Relaxed structures: La2Co2AlAs

Biaxial strain was applied to La2Co2AlAs in the (001) plane. Positive strain is tensile. Indices refer to the conventional cell of the ordered crystal (P4mm). The atoms and the rest of the lattice relaxed, so that the only stress is the imposed one.

La2Co2AlAs (P4mm), +0.5% biaxial strain in the (001) plane, spin-polarized, relaxed in PBE (VASP):
{"group": "P4mm", "cell": {"a": 4.235, "c": 7.075}, "sites": [["Al", "1a", 0, 0, 0.1725], ["As", "1b", 0.5, 0.5, 0.8264], ["Co", "2c", 0, 0.5, 0.9968], ["La", "1a", 0, 0, 0.6993], ["La", "1b", 0.5, 0.5, 0.3082]]}

La2Co2AlAs (P4mm), +1% biaxial strain in the (001) plane, spin-polarized, relaxed in PBE (VASP):
{"group": "P4mm", "cell": {"a": 4.256, "c": 7.036}, "sites": [["Al", "1a", 0, 0, 0.173], ["As", "1b", 0.5, 0.5, 0.8258], ["Co", "2c", 0, 0.5, 0.9967], ["La", "1a", 0, 0, 0.6996], ["La", "1b", 0.5, 0.5, 0.3081]]}

La2Co2AlAs (P4mm), +1.5% biaxial strain in the (001) plane, spin-polarized, relaxed in PBE (VASP):
{"group": "P4mm", "cell": {"a": 4.277, "c": 6.999}, "sites": [["Al", "1a", 0, 0, 0.1734], ["As", "1b", 0.5, 0.5, 0.8251], ["Co", "2c", 0, 0.5, 0.9967], ["La", "1a", 0, 0, 0.7001], ["La", "1b", 0.5, 0.5, 0.308]]}

La2Co2AlAs (P4mm), +1.5% biaxial strain in the (001) plane, other dimensions held, spin-polarized, relaxed in PBE (VASP):
{"group": "P4mm", "cell": {"a": 4.277, "c": 7.114}, "sites": [["Al", "1a", 0, 0, 0.1711], ["As", "1b", 0.5, 0.5, 0.8279], ["Co", "2c", 0, 0.5, 0.9967], ["La", "1a", 0, 0, 0.7031], ["La", "1b", 0.5, 0.5, 0.3046]]}
